TiCoCuAl (Pmmm)

TiCoCuAl was modelled from TiCoPtAl (Pmmm; itself made from TiCo by substitution) by replacing Pt by Cu.

How was it computed?
We optimised the atoms and lattice with plane-wave PBE in Quantum ESPRESSO, keeping the symmetry. We then ran LAK (VASP) on the result. For comparison we relaxed it with the machine-learned potential MACE-MPA-0 and PBEsol (VASP).

Computing times, on virtual CPUs of a shared server
Method | k-points | One run
PBE (Quantum ESPRESSO) | 11×9×9 | 2.3 min on 2 CPUs
PBEsol (VASP) | 11×9×9 | not given
LAK (VASP) | 11×9×9 | not given
MACE-MPA-0 | n/a | under 1 s on 1 CPU
One run is the wall time to compute the 4-atom cell from scratch, at fixed geometry with those k-points, plus any analysis of its bands, orbitals and charges, which differs between methods.

The density of states is a broadened average over interpolated bands, and can be 20% or more from the value at the Fermi level itself. The properties listed below are for a state with no moment on Co. The Fermi velocity is from interpolated bands, which at times puts it 10 to 20% too low.

Where are the atoms?
data_TiCoCuAl
_symmetry_space_group_name_H-M 'Pmmm'
_symmetry_Int_Tables_number 47
_cell_length_a 2.986
_cell_length_b 4.075
_cell_length_c 4.309
_cell_angle_alpha 90
_cell_angle_beta 90
_cell_angle_gamma 90
loop_
_atom_site_label
_atom_site_fract_x
_atom_site_fract_y
_atom_site_fract_z
Al1 0 0.5 0.5
Ti1 0 0 0
Co1 0.5 0.5 0
Cu1 0.5 0 0.5

What does the calculation predict?
Property | PBE | MACE-MPA-0 | LAK | PBEsol
Formation energy (eV/atom) | −0.313 | −0.344 | n/a | −0.343
Volume per atom (Å³) | 13.11 | 13.00 | n/a | 12.66
Bulk modulus (GPa) | n/a | 149 | n/a | n/a
Density of states at E_F (states/eV per atom) | 0.80 | n/a | 0.70 | 0.78
Highest phonon at Γ (cm⁻¹) | n/a | 336 | n/a | n/a
Mean Fermi velocity (10⁵ m/s) | 3.2 | n/a | 3.3 | 3.3

It has no band gap in PBE, and the states at the Fermi level are mainly Ti d and Co d. The force field EAM has no result, as it relaxes the crystal to another structure.

What is known of its stability?
At 0 K, local-orbital revPBE in the program SIESTA finds no imaginary vibration at the zone centre.